Monoclinic CaGe4O9 from first principles

The starting structure is a calculated one from the Open Quantum Materials Database.

r2SCAN: meta-GGA DFT (VASP), gave the structure
G0W0@r2SCAN: many-body GW (VASP), at the r2SCAN geometry
PBEsol: plane-wave DFT (VASP), relaxed for itself

Computing times, on virtual CPUs of a shared AMD EPYC server
Method | k-points | One run
r2SCAN (VASP) | 5×5×6 | not given
r2SCAN (GPAW) | 5×5×6 | 12 min on 8 CPUs
PBEsol (VASP) | 5×5×6 | not given
r2SCAN-L (VASP) | 5×5×6 | not given
TPSS (VASP) | 5×5×6 | not given
HSEsol (VASP) | 3×3×3 | not given
HSE06 (VASP) | 3×3×3 | not given
G0W0@r2SCAN (VASP) | 3×3×3 | not given
evGW0@r2SCAN (VASP) | 2×2×3 | not given
G0W0+BSE (VASP) | 4×4×5 | not given
One run is the wall time to compute the 14-atom cell from scratch, at fixed geometry with those k-points, plus any analysis of its bands, orbitals and charges, which differs between methods. Semilocal runs correct the energies, forces and stresses of HSE06 (VASP) for a coarse k-mesh, and a single run's time leaves them out. The time of a method with +BSE in its name includes its semilocal bands and screening, but not the run whose gap it borrows.

The G0W0@r2SCAN gap is rough, as its basis and k-mesh aren't fully converged.

The crystal is monoclinic (C2). Its primitive cell in extended XYZ format, in Å:
14
Lattice="2.7704 2.3128 -5.5616 2.7704 2.3128 5.5616 1.1213 -4.5921 0" pbc="T T T"
O 2.77 2.313 -3.025
O 4.302 -1.091 3.507
O 2.36 1.125 3.507
O 4.555 -1.045 0.78
O 2.107 1.078 0.78
O 4.44 0.984 -0.895
O 2.223 -0.95 -0.895
O 4.447 1.482 1.901
O 2.215 -1.449 1.901
Ca 2.77 2.313 5.551
Ge 2.77 2.313 2.057
Ge 3.331 0.017 0.109
Ge 4.373 1.897 -2.396
Ge 2.289 -1.863 -2.396

Ca has 7 O at 2.40 to 2.57 Å.

Property | Method and value
Band gap (eV) | r2SCAN gives 3.89, G0W0@r2SCAN gives 5.79, PBEsol gives 3.19
Formation energy (eV/atom) | r2SCAN gives −2.090, PBEsol gives −1.997
Volume per atom (Å³) | r2SCAN gives 12.17, PBEsol gives 12.10
Harmonic-mean electron mass (m_e) | r2SCAN gives 0.358, PBEsol gives 0.345

In r2SCAN the gap is nearly direct; the valence edge is mainly O p; the conduction edge is mainly Ge s and O s. The self-consistent evGW0@r2SCAN in the program VASP gives a band gap of 6.05 eV. Excitons were added by the Bethe-Salpeter equation (G0W0+BSE, in VASP), on PBEsol bands moved rigidly to the gap of G0W0@r2SCAN. The equation's k-mesh and limited bands can put its refractive index 5% off, or 10% near the absorption edge. Too narrow a borrowed gap puts the excitons too low by as much, and an index too high. In G0W0+BSE, the mean refractive index at 589 nm is 1.86.

At 0 K, the machine-learned potential MACE-MPA-0 finds no imaginary vibration in a supercell of 28 atoms.